Relaxed structures: Al4S4TeSe

In Al4S4TeSe, every Al atom was replaced by Sc, Ga or In. Each began in the structure of Al4S4TeSe, and the atoms and the lattice relaxed within its symmetry.

Al4S4TeSe (Cm), relaxed in HSE06+D3 (VASP):
{"group": "Cm", "cell": {"a": 21.1, "b": 3.605, "c": 6.054, "beta": 94.28}, "sites": [["Al", "2a", 0.1112, 0, 0.4227], ["Al", "2a", 0.1429, 0.5, 0.0117], ["Al", "2a", 0.354, 0, 0.982], ["Al", "2a", 0.3873, 0.5, 0.5793], ["S", "2a", 0.0613, 0.5, 0.2606], ["S", "2a", 0.1047, 0, 0.7863], ["S", "2a", 0.3912, 0.5, 0.2136], ["S", "2a", 0.4376, 0, 0.739], ["Se", "2a", 0.2917, 0.5, 0.7671], ["Te", "2a", 0.2181, 0, 0.2377]]}

Al4S4TeSe (Cm), relaxed in rev-vdW-DF2 (VASP):
{"group": "Cm", "cell": {"a": 20.234, "b": 3.64, "c": 6.092, "beta": 94.26}, "sites": [["Al", "2a", 0.1098, 0, 0.4284], ["Al", "2a", 0.1458, 0.5, 0.0112], ["Al", "2a", 0.3521, 0, 0.9831], ["Al", "2a", 0.3867, 0.5, 0.5716], ["S", "2a", 0.0591, 0.5, 0.2617], ["S", "2a", 0.1023, 0, 0.7923], ["S", "2a", 0.3958, 0.5, 0.2073], ["S", "2a", 0.439, 0, 0.734], ["Se", "2a", 0.2861, 0.5, 0.7637], ["Te", "2a", 0.2232, 0, 0.2467]]}

Sc4S4TeSe (C2/m), relaxed in HSE06+D3 (VASP):
{"group": "C2/m", "cell": {"a": 19.774, "b": 3.84, "c": 6.662, "beta": 109.4}, "sites": [["S", "4i", 0.1604, 0, 0.83], ["S", "4i", 0.1646, 0.5, 0.3284], ["Sc", "4i", 0.1002, 0.5, 0.9401], ["Sc", "4i", 0.1053, 0, 0.435], ["Se", "2a", 0, 0, 0], ["Te", "2d", 0, 0.5, 0.5]]}

Sc4S4TeSe (C2/m), relaxed in rev-vdW-DF2 (VASP):
{"group": "C2/m", "cell": {"a": 19.477, "b": 3.835, "c": 6.658, "beta": 109.67}, "sites": [["S", "4i", 0.1639, 0, 0.8331], ["S", "4i", 0.1684, 0.5, 0.3315], ["Sc", "4i", 0.1019, 0.5, 0.9419], ["Sc", "4i", 0.1072, 0, 0.4364], ["Se", "2a", 0, 0, 0], ["Te", "2d", 0, 0.5, 0.5]]}

Sc4S4TeSe (C2/m), relaxed in r2SCAN+D3(BJ) (VASP):
{"group": "C2/m", "cell": {"a": 19.449, "b": 3.84, "c": 6.669, "beta": 109.81}, "sites": [["S", "4i", 0.1637, 0, 0.8338], ["S", "4i", 0.168, 0.5, 0.3318], ["Sc", "4i", 0.1019, 0.5, 0.9422], ["Sc", "4i", 0.1073, 0, 0.4374], ["Se", "2a", 0, 0, 0], ["Te", "2d", 0, 0.5, 0.5]]}

Ga4S4TeSe (Cm), unstable to distortion according to a learned potential, relaxed in rev-vdW-DF2 (VASP):
{"group": "Cm", "cell": {"a": 20.466, "b": 3.622, "c": 6.177, "beta": 92.48}, "sites": [["Ga", "2a", 0.1102, 0, 0.4468], ["Ga", "2a", 0.1439, 0.5, 0.0117], ["Ga", "2a", 0.3544, 0, 0.9725], ["Ga", "2a", 0.3866, 0.5, 0.5534], ["S", "2a", 0.0582, 0.5, 0.279], ["S", "2a", 0.0943, 0, 0.8069], ["S", "2a", 0.4009, 0.5, 0.1922], ["S", "2a", 0.4407, 0, 0.7146], ["Se", "2a", 0.2864, 0.5, 0.7599], ["Te", "2a", 0.2244, 0, 0.2631]]}

Ga4S4TeSe (Cm), unstable to distortion according to a learned potential, relaxed in r2SCAN+D3(BJ) (VASP):
{"group": "Cm", "cell": {"a": 20.519, "b": 3.654, "c": 6.12, "beta": 94.73}, "sites": [["Ga", "2a", 0.1103, 0, 0.4349], ["Ga", "2a", 0.1431, 0.5, 0.0177], ["Ga", "2a", 0.3545, 0, 0.9757], ["Ga", "2a", 0.3879, 0.5, 0.5666], ["S", "2a", 0.0582, 0.5, 0.2677], ["S", "2a", 0.0991, 0, 0.795], ["S", "2a", 0.3973, 0.5, 0.205], ["S", "2a", 0.4405, 0, 0.731], ["Se", "2a", 0.2887, 0.5, 0.7582], ["Te", "2a", 0.2204, 0, 0.248]]}

In4S4TeSe (Cm), relaxed in rev-vdW-DF2 (VASP):
{"group": "Cm", "cell": {"a": 18.5, "b": 3.919, "c": 6.86, "beta": 96.53}, "sites": [["In", "2a", 0.1329, 0, 0.5395], ["In", "2a", 0.1454, 0.5, 0.0418], ["In", "2a", 0.352, 0, 0.9312], ["In", "2a", 0.369, 0.5, 0.4401], ["S", "2a", 0.0718, 0.5, 0.3455], ["S", "2a", 0.0777, 0, 0.8576], ["S", "2a", 0.4226, 0.5, 0.1184], ["S", "2a", 0.4277, 0, 0.6392], ["Se", "2a", 0.2507, 0.5, 0.7884], ["Te", "2a", 0.2502, 0, 0.2982]]}

In4S4TeSe (Cm), relaxed in r2SCAN+D3(BJ) (VASP):
{"group": "Cm", "cell": {"a": 18.67, "b": 3.893, "c": 6.819, "beta": 96.22}, "sites": [["In", "2a", 0.1329, 0, 0.5373], ["In", "2a", 0.1478, 0.5, 0.0422], ["In", "2a", 0.3509, 0, 0.93], ["In", "2a", 0.3672, 0.5, 0.4383], ["S", "2a", 0.0744, 0.5, 0.3444], ["S", "2a", 0.0818, 0, 0.8585], ["S", "2a", 0.4194, 0.5, 0.1174], ["S", "2a", 0.4242, 0, 0.6362], ["Se", "2a", 0.2519, 0.5, 0.7936], ["Te", "2a", 0.2496, 0, 0.3022]]}

Ga4S4TeSe (Cm), held on the lattice of Al4S4TeSe, relaxed in HSE06+D3 (VASP):
{"group": "Cm", "cell": {"a": 21.101, "b": 3.605, "c": 6.054, "beta": 94.21}, "sites": [["Ga", "2a", 0.1115, 0, 0.4346], ["Ga", "2a", 0.142, 0.5, 0.0172], ["Ga", "2a", 0.3552, 0, 0.9759], ["Ga", "2a", 0.3877, 0.5, 0.5682], ["S", "2a", 0.0597, 0.5, 0.2687], ["S", "2a", 0.0985, 0, 0.7958], ["S", "2a", 0.3967, 0.5, 0.2042], ["S", "2a", 0.4396, 0, 0.7321], ["Se", "2a", 0.2909, 0.5, 0.76], ["Te", "2a", 0.2182, 0, 0.2432]]}

Ga4S4TeSe (Cm), held on the lattice of Al4S4TeSe, relaxed in rev-vdW-DF2 (VASP):
{"group": "Cm", "cell": {"a": 20.248, "b": 3.64, "c": 6.091, "beta": 94.43}, "sites": [["Ga", "2a", 0.1102, 0, 0.437], ["Ga", "2a", 0.1451, 0.5, 0.0095], ["Ga", "2a", 0.353, 0, 0.9792], ["Ga", "2a", 0.3869, 0.5, 0.5631], ["S", "2a", 0.0575, 0.5, 0.2646], ["S", "2a", 0.0947, 0, 0.7984], ["S", "2a", 0.4017, 0.5, 0.2009], ["S", "2a", 0.4411, 0, 0.7304], ["Se", "2a", 0.2845, 0.5, 0.7559], ["Te", "2a", 0.2253, 0, 0.2609]]}

Ga4S4TeSe (Cm), held on the lattice of Al4S4TeSe, relaxed in r2SCAN+D3(BJ) (VASP):
{"group": "Cm", "cell": {"a": 20.599, "b": 3.612, "c": 6.06, "beta": 94.34}, "sites": [["Ga", "2a", 0.1104, 0, 0.4355], ["Ga", "2a", 0.1432, 0.5, 0.0175], ["Ga", "2a", 0.3543, 0, 0.976], ["Ga", "2a", 0.388, 0.5, 0.5663], ["S", "2a", 0.0579, 0.5, 0.2681], ["S", "2a", 0.098, 0, 0.797], ["S", "2a", 0.3982, 0.5, 0.203], ["S", "2a", 0.4409, 0, 0.731], ["Se", "2a", 0.2886, 0.5, 0.7571], ["Te", "2a", 0.2205, 0, 0.2486]]}
